Relaxed structures: Pt2Cu2Al

In Pt2Cu2Al, every Al atom was replaced by Mn, Zn or Ga. Each began in the structure of Pt2Cu2Al, and the atoms and the lattice relaxed within its symmetry.

Pt2Cu2Al (R-3m), relaxed in PBEsol:
{"group": "R-3m", "cell": {"a": 2.72, "c": 31.882}, "sites": [["Al", "3b", 0, 0, 0.5], ["Cu", "6c", 0, 0, 0.1038], ["Pt", "6c", 0, 0, 0.296]]}

Pt2Cu2Al (R-3m), relaxed in r2SCAN+rVV10:
{"group": "R-3m", "cell": {"a": 2.719, "c": 31.975}, "sites": [["Al", "3b", 0, 0, 0.5], ["Cu", "6c", 0, 0, 0.104], ["Pt", "6c", 0, 0, 0.2957]]}

Pt2Cu2Al (R-3m), relaxed in HSE06:
{"group": "R-3m", "cell": {"a": 2.726, "c": 32.43}, "sites": [["Al", "3b", 0, 0, 0.5], ["Cu", "6c", 0, 0, 0.1035], ["Pt", "6c", 0, 0, 0.296]]}

Pt2Cu2Al (R-3m), relaxed in HISS:
{"group": "R-3m", "cell": {"a": 2.711, "c": 32.519}, "sites": [["Al", "3b", 0, 0, 0.5], ["Cu", "6c", 0, 0, 0.1035], ["Pt", "6c", 0, 0, 0.2958]]}

Pt2Cu2Mn (R-3m), spin-polarized, not the ground state, relaxed in PBEsol:
{"group": "R-3m", "cell": {"a": 2.685, "c": 32.159}, "sites": [["Cu", "6c", 0, 0, 0.1039], ["Mn", "3b", 0, 0, 0.5], ["Pt", "6c", 0, 0, 0.2958]]}

Pt2Cu2Mn (R-3m), spin-polarized, not the ground state, relaxed in r2SCAN+rVV10:
{"group": "R-3m", "cell": {"a": 2.716, "c": 32.124}, "sites": [["Cu", "6c", 0, 0, 0.1035], ["Mn", "3b", 0, 0, 0.5], ["Pt", "6c", 0, 0, 0.2958]]}

Pt2Cu2Mn (R-3m), spin-polarized, not the ground state, relaxed in HISS:
{"group": "R-3m", "cell": {"a": 2.731, "c": 32.927}, "sites": [["Cu", "6c", 0, 0, 0.1014], ["Mn", "3b", 0, 0, 0.5], ["Pt", "6c", 0, 0, 0.2966]]}

Pt2Cu2Zn (R-3m), relaxed in PBEsol:
{"group": "R-3m", "cell": {"a": 2.69, "c": 32.096}, "sites": [["Cu", "6c", 0, 0, 0.1037], ["Pt", "6c", 0, 0, 0.2958], ["Zn", "3b", 0, 0, 0.5]]}

Pt2Cu2Zn (R-3m), relaxed in r2SCAN+rVV10:
{"group": "R-3m", "cell": {"a": 2.691, "c": 32.163}, "sites": [["Cu", "6c", 0, 0, 0.1039], ["Pt", "6c", 0, 0, 0.2954], ["Zn", "3b", 0, 0, 0.5]]}

Pt2Cu2Zn (R-3m), relaxed in HISS:
{"group": "R-3m", "cell": {"a": 2.68, "c": 33.008}, "sites": [["Cu", "6c", 0, 0, 0.103], ["Pt", "6c", 0, 0, 0.2957], ["Zn", "3b", 0, 0, 0.5]]}

Pt2Cu2Ga (R-3m), relaxed in PBEsol:
{"group": "R-3m", "cell": {"a": 2.727, "c": 31.844}, "sites": [["Cu", "6c", 0, 0, 0.1033], ["Ga", "3b", 0, 0, 0.5], ["Pt", "6c", 0, 0, 0.2961]]}

Pt2Cu2Ga (R-3m), relaxed in r2SCAN+rVV10:
{"group": "R-3m", "cell": {"a": 2.727, "c": 31.897}, "sites": [["Cu", "6c", 0, 0, 0.1035], ["Ga", "3b", 0, 0, 0.5], ["Pt", "6c", 0, 0, 0.2958]]}

Pt2Cu2Ga (R-3m), relaxed in HSE06:
{"group": "R-3m", "cell": {"a": 2.733, "c": 32.52}, "sites": [["Cu", "6c", 0, 0, 0.1025], ["Ga", "3b", 0, 0, 0.5], ["Pt", "6c", 0, 0, 0.2962]]}

Pt2Cu2Ga (R-3m), relaxed in HISS:
{"group": "R-3m", "cell": {"a": 2.718, "c": 32.558}, "sites": [["Cu", "6c", 0, 0, 0.1027], ["Ga", "3b", 0, 0, 0.5], ["Pt", "6c", 0, 0, 0.2961]]}

Pt2Cu2Mn (R-3m), held on the lattice of Pt2Cu2Al, spin-polarized, relaxed in r2SCAN:
{"group": "R-3m", "cell": {"a": 2.728, "c": 32.099}, "sites": [["Cu", "6c", 0, 0, 0.1035], ["Mn", "3b", 0, 0, 0.5], ["Pt", "6c", 0, 0, 0.2957]]}

Pt2Cu2Mn (R-3m), held on the lattice of Pt2Cu2Al, spin-polarized, relaxed in PBEsol:
{"group": "R-3m", "cell": {"a": 2.72, "c": 31.882}, "sites": [["Cu", "6c", 0, 0, 0.1039], ["Mn", "3b", 0, 0, 0.5], ["Pt", "6c", 0, 0, 0.2959]]}

Pt2Cu2Mn (R-3m), held on the lattice of Pt2Cu2Al, spin-polarized, relaxed in r2SCAN+rVV10:
{"group": "R-3m", "cell": {"a": 2.719, "c": 31.975}, "sites": [["Cu", "6c", 0, 0, 0.1035], ["Mn", "3b", 0, 0, 0.5], ["Pt", "6c", 0, 0, 0.2958]]}

Pt2Cu2Mn (R-3m), held on the lattice of Pt2Cu2Al, spin-polarized, relaxed in HISS:
{"group": "R-3m", "cell": {"a": 2.712, "c": 32.514}, "sites": [["Cu", "6c", 0, 0, 0.1019], ["Mn", "3b", 0, 0, 0.5], ["Pt", "6c", 0, 0, 0.2965]]}
